Relaxed structures: CdTe

In CdTe, a fraction x of the Te atoms was replaced by Se. Every composition used one cell of 8 atoms with 4 of these sites, and the atoms and the lattice relaxed.

Cd4Te3Se (P-43m), relaxed in PBEsol (VASP):
{"group": "P-43m", "cell": {"a": 6.393}, "sites": [["Cd", "4e", 0.2413, 0.2413, 0.7587], ["Se", "1a", 0, 0, 0], ["Te", "3c", 0, 0.5, 0.5]]}

Cd4TeSe3 (P-43m), relaxed in PBEsol (VASP):
{"group": "P-43m", "cell": {"a": 6.192}, "sites": [["Cd", "4e", 0.2415, 0.2415, 0.2415], ["Se", "3d", 0, 0, 0.5], ["Te", "1b", 0.5, 0.5, 0.5]]}
